Relaxed structures: In3GaO6

Biaxial strain was applied to In3GaO6 in the (0001) plane. Positive strain is tensile. The atoms and the rest of the lattice relaxed, so that the only stress is the imposed one.

In3GaO6 (R3), -1.5% biaxial strain in the (0001) plane, relaxed in PBEsol (Quantum ESPRESSO):
{"group": "R3", "cell": {"a": 5.299, "c": 14.408}, "sites": [["Ga", "3a", 0, 0, 0.6485], ["In", "3a", 0, 0, 0.1432], ["In", "3a", 0, 0, 0.3566], ["In", "3a", 0, 0, 0.8608], ["O", "9b", 0.0074, 0.2901, 0.746], ["O", "9b", 0.0105, 0.6376, 0.9177]]}

In3GaO6 (R3), -0.75% biaxial strain in the (0001) plane, relaxed in PBEsol (Quantum ESPRESSO):
{"group": "R3", "cell": {"a": 5.339, "c": 14.298}, "sites": [["Ga", "3a", 0, 0, 0.6479], ["In", "3a", 0, 0, 0.1426], ["In", "3a", 0, 0, 0.3573], ["In", "3a", 0, 0, 0.8614], ["O", "9b", 0.0072, 0.2898, 0.746], ["O", "9b", 0.0108, 0.6379, 0.9176]]}

In3GaO6 (R3), +0.75% biaxial strain in the (0001) plane, relaxed in PBEsol (Quantum ESPRESSO):
{"group": "R3", "cell": {"a": 5.42, "c": 14.087}, "sites": [["Ga", "3a", 0, 0, 0.3531], ["In", "3a", 0, 0, 0.1377], ["In", "3a", 0, 0, 0.6413], ["In", "3a", 0, 0, 0.8587], ["O", "9b", 0.0393, 0.6946, 0.4158], ["O", "9b", 0.0507, 0.3771, 0.9206]]}

In3GaO6 (R3), +1.5% biaxial strain in the (0001) plane, relaxed in PBEsol (Quantum ESPRESSO):
{"group": "R3", "cell": {"a": 5.46, "c": 13.986}, "sites": [["Ga", "3a", 0, 0, 0.6464], ["In", "3a", 0, 0, 0.1407], ["In", "3a", 0, 0, 0.3594], ["In", "3a", 0, 0, 0.8628], ["O", "9b", 0.0068, 0.2895, 0.7461], ["O", "9b", 0.0115, 0.6391, 0.9175]]}

In3GaO6 (R3), +1.5% biaxial strain in the (0001) plane, other dimensions held, relaxed in PBEsol (Quantum ESPRESSO):
{"group": "R3", "cell": {"a": 5.46, "c": 14.191}, "sites": [["Ga", "3a", 0, 0, 0.6469], ["In", "3a", 0, 0, 0.1413], ["In", "3a", 0, 0, 0.3582], ["In", "3a", 0, 0, 0.8617], ["O", "9b", 0.0065, 0.2896, 0.7462], ["O", "9b", 0.0115, 0.6395, 0.9178]]}
